Orthorhombic CoSiSb from first principles

The starting structure is that of PtSiSb (Pbca), with Pt replaced by Co.

VASP relaxed the atoms and the lattice in PBE, with PBE PAW potentials (Si, Co, Sb), a 520 eV cutoff, Gaussian smearing of 0.1 eV and 5×4×3 k-points along the computed cell's own vectors. The spins are collinear and spin–orbit coupling is left out, so no moment has an orbital part. An atom's moment is the part within a sphere round it, so the atoms' moments needn't add up to the cell's.

Computing times, on virtual CPUs of a shared server
Method | k-points | Work | Runs | Total CPU time
PBE (VASP) | 5×4×3 | 1 cell of 24 atoms, relaxed | 6 | 2.5 h
A total includes any relaxation, mostly from another method's geometry, and further runs for band edges, spin states, other properties or references, whose cells and meshes can differ.

The PBE formation energy is against the pure elements, each relaxed by the same method, and has no fitted corrections. In a test on known compounds, such values lay typically 0.05 eV per atom from measured enthalpies, and over 0.18 in one case of ten. It doesn't show whether the crystal is stable against other compounds.

Net spin moment of the 24-atom cell: PBE gives 0.00 μB
Formation energy: PBE gives −0.132 eV/atom
Volume: PBE gives 17.00 Å³ per atom

In PBE the state given has no atom with a moment of 0.1 μB or more, and no gap or one of under 0.1 eV. Its spins started with sizes of 2.5 μB on Co. The crystal was first relaxed from a start with parallel spins, and two other patterns of signs were then tried at that geometry. Both ended with much the same moments as the first. An order that wasn't tried may lie lower. The relaxation kept the symmetry of the atoms and their starting spins. Any distortions of under 0.02 Å were then averaged out.

The crystal is orthorhombic (Pbca). Its 24-atom cell in fractional coordinates:
a, b, c = 5.702, 6.332, 11.3 Å; α, β, γ = 90°, 90°, 90°
Si 0.8373 0.2759 0.9409
Si 0.3373 0.2241 0.0591
Si 0.1627 0.7759 0.5591
Si 0.6627 0.7241 0.4409
Si 0.1627 0.7241 0.0591
Si 0.6627 0.7759 0.9409
Si 0.8373 0.2241 0.4409
Si 0.3373 0.2759 0.5591
Co 0.5087 0.0981 0.896
Co 0.0087 0.4019 0.104
Co 0.4913 0.5981 0.604
Co 0.9913 0.9019 0.396
Co 0.4913 0.9019 0.104
Co 0.9913 0.5981 0.896
Co 0.5087 0.4019 0.396
Co 0.0087 0.0981 0.604
Sb 0.0909 0.9741 0.8209
Sb 0.5909 0.5259 0.1791
Sb 0.9091 0.4741 0.6791
Sb 0.4091 0.0259 0.3209
Sb 0.9091 0.0259 0.1791
Sb 0.4091 0.4741 0.8209
Sb 0.0909 0.5259 0.3209
Sb 0.5909 0.9741 0.6791

Spin moments in μB, in the same order of atoms:
PBE: 0.00 0.00 0.00 0.00 0.00 0.00 0.00 0.00 0.00 0.00 0.00 0.00 0.00 0.00 0.00 0.00 0.00 0.00 0.00 0.00 0.00 0.00 0.00 0.00